Crystal record: MgPtIn (I4mm)

The starting structure is a calculated one from the Alexandria database (agm003161068).

Method
Structure relaxed by r2SCAN in our DFT code. Relaxed separately: PBEsol (our DFT code).

Computing times, on virtual CPUs of a shared AMD EPYC server
Method | k-points | One run
r2SCAN (our DFT code) | 12×12×12 | 54 s on 1 CPU
r2SCAN (VASP) | 12×12×12 | not given
PBEsol (our DFT code) | 12×12×12 | 36 s on 1 CPU
r2SCAN+rVV10 (VASP) | 12×12×12 | not given
rMS-RPBEl (VASP) | 12×12×12 | not given
HSE06 (our DFT code) | 10×10×10 | 56 s on 4 CPUs
RPA@r2SCAN (VASP) | n/a | not given
One run is the wall time to compute the 3-atom cell from scratch, at fixed geometry with those k-points, plus any analysis of its bands, orbitals and charges, which differs between methods. The RPA's time for a cell covers about twenty starts of its program, on the primitive cell and several k-meshes, which count as one run.

The plasma energy is the unscreened one, from the bands' slopes on the Fermi surface, which was sampled on a fine grid of its own, and not on the k-mesh. It is not the plasmon's energy, which is shifted by transitions between bands. Among metals that have been measured, Drude fits to optical data mostly come within 10% of such values for simple and noble metals. They are up to about 40% lower for transition metals and their compounds, and lower still for strongly correlated ones. The mean over directions is a root mean square. Spin-orbit coupling can matter with Pt: in tests on metals with 5d elements, it lowered the plasma energy by 5% typically and 17% at most. The product ρλ of resistivity and mean free path follows from the Fermi surface alone, which was sampled on a fine grid of its own, and not on the k-mesh. It assumes one mean free path λ for all electrons, and gives neither ρ nor λ by itself. The smaller it is, the less resistivity a thin film's or wire's surfaces add. As a guide to real films it is rough: among metals that have been measured, fits to resistivity against thickness match it for some, and are larger for most, at times tenfold. The mean over directions is a harmonic one. Spin-orbit coupling can matter with Pt: in tests on W and Pt, it raised ρλ by 10 to 25%.

Structure
The crystal is tetragonal, I4mm (No. 107), with a = 3.477 Å, c = 8.875 Å. Its sites are Mg 2a (0, 0, 0.000); In 2a (0, 0, 0.316); Pt 2a (0, 0, 0.649).

Stability
At 0 K, PBEsol finds an imaginary vibration in a supercell of 192 atoms, which may only come from too few k-points. The RPA's numerical error is about 5 meV per atom in a crystal with a clear gap and 15 in one without, or at times three times that, so it doesn't resolve smaller differences. In RPA@r2SCAN (VASP), at the r2SCAN geometry, this crystal's formation energy from the elements is −0.566 eV/atom.

Properties
Method | Formation energy (eV/atom) | Volume per atom (Å³) | Drude plasma energy (mean over directions), in eV | Resistivity times mean free path, ρλ (mean over directions), in 10⁻¹⁶ Ω m²
r2SCAN | −0.593 | 17.88 | 6.12 | 13.0
PBEsol | −0.530 | 17.65 | 6.02 | 12.7

It has no band gap in r2SCAN, and the states at the Fermi level are mainly In p and Pt d. It has none in HSE06 either. Local-orbital PBEsol in the program CP2K has no result, as it failed a test of convergence.